Crystal record: GeSeSO8 (Cm)

This crystal was derived from GeS2O8 (C2/m) by replacing 50% of the S by Se in an ordered pattern.

r2SCAN+D3(BJ): meta-GGA DFT (our DFT code), gave the structure
HSE06+D3: hybrid DFT (VASP), relaxed for itself
rVV10: plane-wave DFT (our DFT code), relaxed for itself

Computing times, on virtual CPUs of a shared AMD EPYC server
Method | k-points | One run
r2SCAN+D3(BJ) (our DFT code) | 4×4×5 | 38 s on 1 CPU
r2SCAN+D3(BJ) (VASP) | 4×4×5 | not given
rVV10 (our DFT code) | 4×4×5 | 42 s on 1 CPU
r2SCAN+rVV10 (our DFT code) | 4×4×5 | 39 s on 1 CPU
MGGAC (VASP) | 4×4×5 | not given
HSE06+D3 (VASP) | 2×2×3 | not given
DSH+SOC (our DFT code) | 3×3×3 | 7 min on 2 CPUs
One run is the wall time to compute the 11-atom cell from scratch, at fixed geometry with those k-points, plus any analysis of its bands, orbitals and charges, which differs between methods. One run of DSH+SOC (our DFT code) leaves out the run for its permittivity. Semilocal runs correct the energies, forces and stresses of HSE06+D3 (VASP) for a coarse k-mesh, and a single run's time leaves them out.

The formation energy's elemental references include the S8 molecule. HSE06+D3 (VASP): In tests on layered crystals, this functional mostly had a layer's own lattice within 1%, but put the layers 2 to 3% too far apart. The HSE06+D3 k-mesh is coarse, which can put its gap about 0.1 eV off.

data_GeSeSO8
_symmetry_space_group_name_H-M 'Cm'
_symmetry_Int_Tables_number 8
_cell_length_a 9.281
_cell_length_b 6.949
_cell_length_c 4.543
_cell_angle_alpha 90
_cell_angle_beta 97.71
_cell_angle_gamma 90
loop_
_atom_site_label
_atom_site_fract_x
_atom_site_fract_y
_atom_site_fract_z
O1 0.1643 0 0.2901
O2 0.8356 0 0.6774
O3 0.3717 0 0.7517
O4 0.6518 0 0.2583
O5 0.1009 0.1774 0.7938
O6 0.3868 0.3343 0.2174
Se1 0.2017 0 0.6571
S1 0.8036 0 0.3453
Ge1 0.9958 0 0.9978

Property | r2SCAN+D3(BJ) | HSE06+D3 | rVV10
Band gap (eV) | 3.86 | 5.23 | 2.53
Formation energy (eV/atom) | −1.052 | n/a | −0.970
Volume per atom (Å³) | 13.20 | 13.85 | 13.48
Bulk modulus (GPa) | n/a | n/a | 22

In r2SCAN+D3(BJ) the gap is indirect; the valence edge is mainly O p; the conduction edge is mainly O p and Ge s. The hybrid DSH+SOC in our DFT code disagrees on the band gap, giving 7.80 eV. The machine-learned potential MACE-MPA-0+D3(BJ) has no result, as it relaxes the crystal to another structure.

At 0 K, r2SCAN+D3(BJ) finds no imaginary vibration at the zone centre.